Computed properties of MoSnSe4 (Imma)

This crystal was derived from TiSnSe4 (Imma; itself made from SnS2 by substitution) by replacing Ti by Mo.

How was it computed?
We optimised the atoms and lattice with plane-wave r2SCAN in VASP, keeping the symmetry. For comparison we relaxed it with PBE (VASP) and the machine-learned potential MACE-MPA-0.

Computing times, on virtual CPUs of a shared server
Method | k-points | One run
r2SCAN (VASP) | 5×5×5 | not given
r2SCAN (GPAW) | 5×5×5 | 15 min on 8 CPUs
PBE (VASP) | 5×5×5 | not given
MS2 (VASP) | 5×5×5 | not given
MACE-MPA-0 | n/a | under 1 s on 1 CPU
One run is the wall time to compute the 12-atom cell from scratch, at fixed geometry with those k-points, plus any analysis of its bands, orbitals and charges, which differs between methods.

A machine-learned potential finds that this structure, once disturbed, distorts and gains at least 21 meV per atom. The density of states is a broadened average over interpolated bands, and can be 20% or more from the value at the Fermi level itself.

What does the calculation predict?
Formation energy (eV/atom): r2SCAN gives −0.393, PBE gives −0.345, MACE-MPA-0 gives −0.331
Volume per atom (Å³): r2SCAN gives 25.78, PBE gives 26.76, MACE-MPA-0 gives 25.98
Bulk modulus (GPa): MACE-MPA-0 gives 26
Density of states within 0.4 eV of E_F (states/eV per atom): r2SCAN gives 0.50, PBE gives 0.52

It has no band gap in r2SCAN, and the states at the Fermi level are mainly Mo d and Se p.

What is known of its stability?
At 0 K, local-orbital PBEsol in the program CP2K finds a vibration that is very soft or unstable.

Where are the atoms?
The crystal is orthorhombic (Imma). Its primitive cell in POSCAR format:
MoSnSe4
1.0
-4.0108 3.4492 5.5902
4.0108 -3.4492 5.5902
4.0108 3.4492 -5.5902
Mo Se Sn
2 8 2
Direct
0.5 0.5 0
0 0.5 0.5
0.2499 0.7248 0.5251
0.6998 0.7248 0.9749
0.7545 0.7406 0.4861
0.7545 0.2683 0.0139
0.7501 0.2752 0.4749
0.3002 0.2752 0.0251
0.2455 0.2594 0.5139
0.2455 0.7317 0.9861
0 0.5 0
0 0 0.5